Relaxed structures: Fe2Co5Ni

A uniaxial stress strained Fe2Co5Ni along [001]. Positive strain is tensile. The atoms and the rest of the lattice relaxed, so that the only stress is the imposed one.

Fe2Co5Ni (I4/mmm), spin-polarized, relaxed in LDA (our DFT code):
{"group": "I4/mmm", "cell": {"a": 4.869, "c": 6.847}, "sites": [["Co", "2a", 0, 0, 0], ["Co", "8f", 0.25, 0.25, 0.25], ["Fe", "4c", 0, 0.5, 0], ["Ni", "2b", 0, 0, 0.5]]}

Fe2Co5Ni (I4/mmm), spin-polarized, relaxed in BEEF-vdW (VASP):
{"group": "I4/mmm", "cell": {"a": 5.029, "c": 7.108}, "sites": [["Co", "2a", 0, 0, 0], ["Co", "8f", 0.25, 0.25, 0.25], ["Fe", "4c", 0, 0.5, 0], ["Ni", "2b", 0, 0, 0.5]]}

Fe2Co5Ni (I4/mmm), -1% uniaxial strain along [001], spin-polarized, relaxed in PBEsol (VASP):
{"group": "I4/mmm", "cell": {"a": 4.948, "c": 6.891}, "sites": [["Co", "2a", 0, 0, 0], ["Co", "8f", 0.25, 0.25, 0.25], ["Fe", "4c", 0, 0.5, 0], ["Ni", "2b", 0, 0, 0.5]]}

Fe2Co5Ni (I4/mmm), -1% uniaxial strain along [001], spin-polarized, relaxed in LDA (our DFT code):
{"group": "I4/mmm", "cell": {"a": 4.888, "c": 6.78}, "sites": [["Co", "2a", 0, 0, 0], ["Co", "8f", 0.25, 0.25, 0.25], ["Fe", "4c", 0, 0.5, 0], ["Ni", "2b", 0, 0, 0.5]]}

Fe2Co5Ni (I4/mmm), -1% uniaxial strain along [001], spin-polarized, relaxed in r2SCAN (our DFT code):
{"group": "I4/mmm", "cell": {"a": 5.001, "c": 7.026}, "sites": [["Co", "2a", 0, 0, 0], ["Co", "8f", 0.25, 0.25, 0.25], ["Fe", "4c", 0, 0.5, 0], ["Ni", "2b", 0, 0, 0.5]]}

Fe2Co5Ni (I4/mmm), -2% uniaxial strain along [001], spin-polarized, relaxed in PBEsol (VASP):
{"group": "I4/mmm", "cell": {"a": 4.968, "c": 6.822}, "sites": [["Co", "2a", 0, 0, 0], ["Co", "8f", 0.25, 0.25, 0.25], ["Fe", "4c", 0, 0.5, 0], ["Ni", "2b", 0, 0, 0.5]]}

Fe2Co5Ni (I4/mmm), -2% uniaxial strain along [001], spin-polarized, relaxed in LDA (our DFT code):
{"group": "I4/mmm", "cell": {"a": 4.907, "c": 6.711}, "sites": [["Co", "2a", 0, 0, 0], ["Co", "8f", 0.25, 0.25, 0.25], ["Fe", "4c", 0, 0.5, 0], ["Ni", "2b", 0, 0, 0.5]]}

Fe2Co5Ni (I4/mmm), -2% uniaxial strain along [001], spin-polarized, relaxed in r2SCAN (our DFT code):
{"group": "I4/mmm", "cell": {"a": 5.022, "c": 6.955}, "sites": [["Co", "2a", 0, 0, 0], ["Co", "8f", 0.25, 0.25, 0.25], ["Fe", "4c", 0, 0.5, 0], ["Ni", "2b", 0, 0, 0.5]]}

Fe2Co5Ni (I4/mmm), -3% uniaxial strain along [001], spin-polarized, relaxed in PBEsol (VASP):
{"group": "I4/mmm", "cell": {"a": 4.991, "c": 6.752}, "sites": [["Co", "2a", 0, 0, 0], ["Co", "8f", 0.25, 0.25, 0.25], ["Fe", "4c", 0, 0.5, 0], ["Ni", "2b", 0, 0, 0.5]]}

Fe2Co5Ni (I4/mmm), -3% uniaxial strain along [001], spin-polarized, relaxed in LDA (our DFT code):
{"group": "I4/mmm", "cell": {"a": 4.928, "c": 6.643}, "sites": [["Co", "2a", 0, 0, 0], ["Co", "8f", 0.25, 0.25, 0.25], ["Fe", "4c", 0, 0.5, 0], ["Ni", "2b", 0, 0, 0.5]]}

Fe2Co5Ni (I4/mmm), -3% uniaxial strain along [001], spin-polarized, relaxed in BEEF-vdW (VASP):
{"group": "I4/mmm", "cell": {"a": 5.093, "c": 6.895}, "sites": [["Co", "2a", 0, 0, 0], ["Co", "8f", 0.25, 0.25, 0.25], ["Fe", "4c", 0, 0.5, 0], ["Ni", "2b", 0, 0, 0.5]]}

Fe2Co5Ni (I4/mmm), -3% uniaxial strain along [001], spin-polarized, relaxed in r2SCAN (our DFT code):
{"group": "I4/mmm", "cell": {"a": 5.045, "c": 6.884}, "sites": [["Co", "2a", 0, 0, 0], ["Co", "8f", 0.25, 0.25, 0.25], ["Fe", "4c", 0, 0.5, 0], ["Ni", "2b", 0, 0, 0.5]]}

Fe2Co5Ni (I4/mmm), -3% uniaxial strain along [001], other dimensions held, spin-polarized, relaxed in PBEsol (VASP):
{"group": "I4/mmm", "cell": {"a": 4.928, "c": 6.752}, "sites": [["Co", "2a", 0, 0, 0], ["Co", "8f", 0.25, 0.25, 0.25], ["Fe", "4c", 0, 0.5, 0], ["Ni", "2b", 0, 0, 0.5]]}

Fe2Co5Ni (I4/mmm), -3% uniaxial strain along [001], other dimensions held, spin-polarized, relaxed in LDA (our DFT code):
{"group": "I4/mmm", "cell": {"a": 4.869, "c": 6.643}, "sites": [["Co", "2a", 0, 0, 0], ["Co", "8f", 0.25, 0.25, 0.25], ["Fe", "4c", 0, 0.5, 0], ["Ni", "2b", 0, 0, 0.5]]}

Fe2Co5Ni (I4/mmm), -3% uniaxial strain along [001], other dimensions held, spin-polarized, relaxed in r2SCAN (our DFT code):
{"group": "I4/mmm", "cell": {"a": 4.98, "c": 6.884}, "sites": [["Co", "2a", 0, 0, 0], ["Co", "8f", 0.25, 0.25, 0.25], ["Fe", "4c", 0, 0.5, 0], ["Ni", "2b", 0, 0, 0.5]]}
